Relaxed structures: InGaP2

Biaxial strain was applied to InGaP2 in the (001) plane. Positive strain is tensile. Indices refer to the conventional cell of the ordered crystal (P-4m2). The atoms and the rest of the lattice relaxed, so that the only stress is the imposed one.

InGaP2 (P-4m2), relaxed in AM05 (VASP):
{"group": "P-4m2", "cell": {"a": 3.994, "c": 5.695}, "sites": [["Ga", "1a", 0, 0, 0], ["In", "1c", 0.5, 0.5, 0.5], ["P", "2g", 0, 0.5, 0.229]]}

InGaP2 (P-4m2), relaxed in rSCAN (VASP):
{"group": "P-4m2", "cell": {"a": 3.999, "c": 5.715}, "sites": [["Ga", "1a", 0, 0, 0], ["In", "1c", 0.5, 0.5, 0.5], ["P", "2g", 0, 0.5, 0.2289]]}

InGaP2 (P-4m2), -2% biaxial strain in the (001) plane, relaxed in PBEsol (Quantum ESPRESSO):
{"group": "P-4m2", "cell": {"a": 3.911, "c": 5.802}, "sites": [["Ga", "1a", 0, 0, 0], ["In", "1c", 0.5, 0.5, 0.5], ["P", "2g", 0, 0.5, 0.2287]]}

InGaP2 (P-4m2), -2% biaxial strain in the (001) plane, relaxed in AM05 (VASP):
{"group": "P-4m2", "cell": {"a": 3.914, "c": 5.803}, "sites": [["Ga", "1a", 0, 0, 0], ["In", "1c", 0.5, 0.5, 0.5], ["P", "2g", 0, 0.5, 0.2289]]}

InGaP2 (P-4m2), -2% biaxial strain in the (001) plane, relaxed in rSCAN (VASP):
{"group": "P-4m2", "cell": {"a": 3.918, "c": 5.818}, "sites": [["Ga", "1a", 0, 0, 0], ["In", "1c", 0.5, 0.5, 0.5], ["P", "2g", 0, 0.5, 0.2287]]}

InGaP2 (P-4m2), -2% biaxial strain in the (001) plane, relaxed in LDA (SIESTA):
{"group": "P-4m2", "cell": {"a": 3.895, "c": 5.771}, "sites": [["Ga", "1a", 0, 0, 0], ["In", "1c", 0.5, 0.5, 0.5], ["P", "2g", 0, 0.5, 0.2294]]}

InGaP2 (P-4m2), -1% biaxial strain in the (001) plane, relaxed in PBEsol (Quantum ESPRESSO):
{"group": "P-4m2", "cell": {"a": 3.951, "c": 5.747}, "sites": [["Ga", "1a", 0, 0, 0], ["In", "1c", 0.5, 0.5, 0.5], ["P", "2g", 0, 0.5, 0.2288]]}

InGaP2 (P-4m2), -1% biaxial strain in the (001) plane, relaxed in AM05 (VASP):
{"group": "P-4m2", "cell": {"a": 3.954, "c": 5.749}, "sites": [["Ga", "1a", 0, 0, 0], ["In", "1c", 0.5, 0.5, 0.5], ["P", "2g", 0, 0.5, 0.2289]]}

InGaP2 (P-4m2), -1% biaxial strain in the (001) plane, relaxed in rSCAN (VASP):
{"group": "P-4m2", "cell": {"a": 3.958, "c": 5.766}, "sites": [["Ga", "1a", 0, 0, 0], ["In", "1c", 0.5, 0.5, 0.5], ["P", "2g", 0, 0.5, 0.2288]]}

InGaP2 (P-4m2), -1% biaxial strain in the (001) plane, relaxed in LDA (SIESTA):
{"group": "P-4m2", "cell": {"a": 3.934, "c": 5.716}, "sites": [["Ga", "1a", 0, 0, 0], ["In", "1c", 0.5, 0.5, 0.5], ["P", "2g", 0, 0.5, 0.2295]]}

InGaP2 (P-4m2), +1% biaxial strain in the (001) plane, relaxed in PBEsol (Quantum ESPRESSO):
{"group": "P-4m2", "cell": {"a": 4.031, "c": 5.633}, "sites": [["Ga", "1a", 0, 0, 0], ["In", "1c", 0.5, 0.5, 0.5], ["P", "2g", 0, 0.5, 0.2288]]}

InGaP2 (P-4m2), +1% biaxial strain in the (001) plane, relaxed in AM05 (VASP):
{"group": "P-4m2", "cell": {"a": 4.034, "c": 5.64}, "sites": [["Ga", "1a", 0, 0, 0], ["In", "1c", 0.5, 0.5, 0.5], ["P", "2g", 0, 0.5, 0.229]]}

InGaP2 (P-4m2), +1% biaxial strain in the (001) plane, relaxed in rSCAN (VASP):
{"group": "P-4m2", "cell": {"a": 4.038, "c": 5.659}, "sites": [["Ga", "1a", 0, 0, 0], ["In", "1c", 0.5, 0.5, 0.5], ["P", "2g", 0, 0.5, 0.229]]}

InGaP2 (P-4m2), +1% biaxial strain in the (001) plane, relaxed in LDA (SIESTA):
{"group": "P-4m2", "cell": {"a": 4.014, "c": 5.605}, "sites": [["Ga", "1a", 0, 0, 0], ["In", "1c", 0.5, 0.5, 0.5], ["P", "2g", 0, 0.5, 0.2295]]}

InGaP2 (P-4m2), +2% biaxial strain in the (001) plane, relaxed in PBEsol (Quantum ESPRESSO):
{"group": "P-4m2", "cell": {"a": 4.071, "c": 5.574}, "sites": [["Ga", "1a", 0, 0, 0], ["In", "1c", 0.5, 0.5, 0.5], ["P", "2g", 0, 0.5, 0.2288]]}

InGaP2 (P-4m2), +2% biaxial strain in the (001) plane, relaxed in AM05 (VASP):
{"group": "P-4m2", "cell": {"a": 4.074, "c": 5.584}, "sites": [["Ga", "1a", 0, 0, 0], ["In", "1c", 0.5, 0.5, 0.5], ["P", "2g", 0, 0.5, 0.2291]]}

InGaP2 (P-4m2), +2% biaxial strain in the (001) plane, relaxed in rSCAN (VASP):
{"group": "P-4m2", "cell": {"a": 4.078, "c": 5.603}, "sites": [["Ga", "1a", 0, 0, 0], ["In", "1c", 0.5, 0.5, 0.5], ["P", "2g", 0, 0.5, 0.2291]]}

InGaP2 (P-4m2), +2% biaxial strain in the (001) plane, relaxed in LDA (SIESTA):
{"group": "P-4m2", "cell": {"a": 4.054, "c": 5.548}, "sites": [["Ga", "1a", 0, 0, 0], ["In", "1c", 0.5, 0.5, 0.5], ["P", "2g", 0, 0.5, 0.2295]]}

InGaP2 (P-4m2), +2% biaxial strain in the (001) plane, other dimensions held, relaxed in PBEsol (Quantum ESPRESSO):
{"group": "P-4m2", "cell": {"a": 4.071, "c": 5.69}, "sites": [["Ga", "1a", 0, 0, 0], ["In", "1c", 0.5, 0.5, 0.5], ["P", "2g", 0, 0.5, 0.2293]]}

InGaP2 (P-4m2), +2% biaxial strain in the (001) plane, other dimensions held, relaxed in AM05 (VASP):
{"group": "P-4m2", "cell": {"a": 4.074, "c": 5.695}, "sites": [["Ga", "1a", 0, 0, 0], ["In", "1c", 0.5, 0.5, 0.5], ["P", "2g", 0, 0.5, 0.2295]]}

InGaP2 (P-4m2), +2% biaxial strain in the (001) plane, other dimensions held, relaxed in rSCAN (VASP):
{"group": "P-4m2", "cell": {"a": 4.078, "c": 5.715}, "sites": [["Ga", "1a", 0, 0, 0], ["In", "1c", 0.5, 0.5, 0.5], ["P", "2g", 0, 0.5, 0.2295]]}

InGaP2 (P-4m2), +2% biaxial strain in the (001) plane, other dimensions held, relaxed in LDA (SIESTA):
{"group": "P-4m2", "cell": {"a": 4.054, "c": 5.661}, "sites": [["Ga", "1a", 0, 0, 0], ["In", "1c", 0.5, 0.5, 0.5], ["P", "2g", 0, 0.5, 0.23]]}
